Relaxed structures: CsSc3Au2Te6

A uniaxial stress strained CsSc3Au2Te6 along [010]. Positive strain is tensile. Indices refer to the conventional cell of the ordered crystal (C2/m). The atoms and the rest of the lattice relaxed, so that the only stress is the imposed one.

CsSc3Au2Te6 (C2/m), -1.5% uniaxial strain along [010], relaxed in LDA (VASP):
{"group": "C2/m", "cell": {"a": 17.309, "b": 4.084, "c": 10.367, "beta": 110.63}, "sites": [["Au", "4i", 0.2093, 0.5, 0.9115], ["Cs", "2a", 0, 0, 0], ["Sc", "2c", 0, 0, 0.5], ["Sc", "4i", 0.2103, 0.5, 0.6372], ["Te", "4i", 0.0605, 0.5, 0.7084], ["Te", "4i", 0.1438, 0, 0.4329], ["Te", "4i", 0.1956, 0.5, 0.1689]]}

CsSc3Au2Te6 (C2/m), -0.75% uniaxial strain along [010], relaxed in LDA (VASP):
{"group": "C2/m", "cell": {"a": 17.298, "b": 4.115, "c": 10.349, "beta": 110.77}, "sites": [["Au", "4i", 0.2101, 0.5, 0.9116], ["Cs", "2a", 0, 0, 0], ["Sc", "2c", 0, 0, 0.5], ["Sc", "4i", 0.2102, 0.5, 0.6368], ["Te", "4i", 0.0607, 0.5, 0.7079], ["Te", "4i", 0.1438, 0, 0.4328], ["Te", "4i", 0.1958, 0.5, 0.1691]]}

CsSc3Au2Te6 (C2/m), +0.75% uniaxial strain along [010], relaxed in LDA (VASP):
{"group": "C2/m", "cell": {"a": 17.278, "b": 4.177, "c": 10.309, "beta": 111.05}, "sites": [["Au", "4i", 0.212, 0.5, 0.9115], ["Cs", "2a", 0, 0, 0], ["Sc", "2c", 0, 0, 0.5], ["Sc", "4i", 0.2099, 0.5, 0.6354], ["Te", "4i", 0.061, 0.5, 0.7068], ["Te", "4i", 0.1436, 0, 0.4318], ["Te", "4i", 0.1965, 0.5, 0.1695]]}

CsSc3Au2Te6 (C2/m), +1.5% uniaxial strain along [010], relaxed in LDA (VASP):
{"group": "C2/m", "cell": {"a": 17.268, "b": 4.208, "c": 10.29, "beta": 111.2}, "sites": [["Au", "4i", 0.213, 0.5, 0.9115], ["Cs", "2a", 0, 0, 0], ["Sc", "2c", 0, 0, 0.5], ["Sc", "4i", 0.2098, 0.5, 0.6348], ["Te", "4i", 0.0612, 0.5, 0.7062], ["Te", "4i", 0.1434, 0, 0.4314], ["Te", "4i", 0.1968, 0.5, 0.1696]]}

CsSc3Au2Te6 (C2/m), +1.5% uniaxial strain along [010], other dimensions held, relaxed in LDA (VASP):
{"group": "C2/m", "cell": {"a": 17.289, "b": 4.208, "c": 10.328, "beta": 110.91}, "sites": [["Au", "4i", 0.2125, 0.5, 0.9118], ["Cs", "2a", 0, 0, 0], ["Sc", "2c", 0, 0, 0.5], ["Sc", "4i", 0.21, 0.5, 0.6357], ["Te", "4i", 0.0613, 0.5, 0.706], ["Te", "4i", 0.144, 0, 0.4332], ["Te", "4i", 0.1971, 0.5, 0.1696]]}
